Relaxed structures: KNaSb2O6

One point defect at a time was put into KNaSb2O6: Na-on-K antisite; Na vacancy. The perfect cell has 40 atoms. Its lattice was held, and the atoms relaxed.

KNaSb2O6 (R3), relaxed in PBE (VASP):
{"group": "R3", "cell": {"a": 5.439, "c": 17.862}, "sites": [["K", "3a", 0, 0, 0.6395], ["Na", "3a", 0, 0, 0.374], ["O", "9b", 0.0052, 0.6196, 0.4339], ["O", "9b", 0.0715, 0.3393, 0.896], ["Sb", "3a", 0, 0, 0.1621], ["Sb", "3a", 0, 0, 0.8346]]}

A neutral Na-on-K antisite in KNaSb2O6 (R3), 40-atom cell, relaxed in PBE (VASP):
{"group": "R3", "cell": {"a": 10.878, "c": 17.862}, "sites": [["K", "9b", 0.1676, 0.832, 0.6924], ["Na", "3a", 0, 0, 0.3783], ["Na", "3a", 0, 0, 0.6264], ["Na", "9b", 0.1699, 0.8298, 0.959], ["O", "9b", 0.0022, 0.1925, 0.5653], ["O", "9b", 0.0058, 0.6942, 0.5641], ["O", "9b", 0.0293, 0.166, 0.236], ["O", "9b", 0.0325, 0.8645, 0.1064], ["O", "9b", 0.0357, 0.363, 0.1034], ["O", "9b", 0.1398, 0.6691, 0.1032], ["O", "9b", 0.1647, 0.1302, 0.7684], ["O", "9b", 0.1687, 0.0233, 0.897], ["Sb", "3a", 0, 0, 0.1695], ["Sb", "3a", 0, 0, 0.8361], ["Sb", "9b", 0.0003, 0.4982, 0.1636], ["Sb", "9b", 0.1655, 0.8317, 0.1713]]}

A neutral Na vacancy in KNaSb2O6 (R3), 40-atom cell, spin-polarized, relaxed in PBE (VASP):
{"group": "R3", "cell": {"a": 10.878, "c": 17.862}, "sites": [["K", "3a", 0, 0, 0.3595], ["K", "9b", 0.0303, 0.5144, 0.3574], ["Na", "9b", 0.0013, 0.5007, 0.6297], ["O", "9b", 0.0034, 0.6913, 0.5651], ["O", "9b", 0.0232, 0.1629, 0.2297], ["O", "9b", 0.0291, 0.8595, 0.1019], ["O", "9b", 0.0374, 0.3652, 0.1023], ["O", "9b", 0.132, 0.6668, 0.1034], ["O", "9b", 0.1392, 0.4712, 0.2312], ["O", "9b", 0.1636, 0.1268, 0.7756], ["O", "9b", 0.1707, 0.0253, 0.9031], ["Sb", "3a", 0, 0, 0.1621], ["Sb", "3a", 0, 0, 0.8437], ["Sb", "9b", 0.0011, 0.5031, 0.8364], ["Sb", "9b", 0.0014, 0.4977, 0.1669]]}
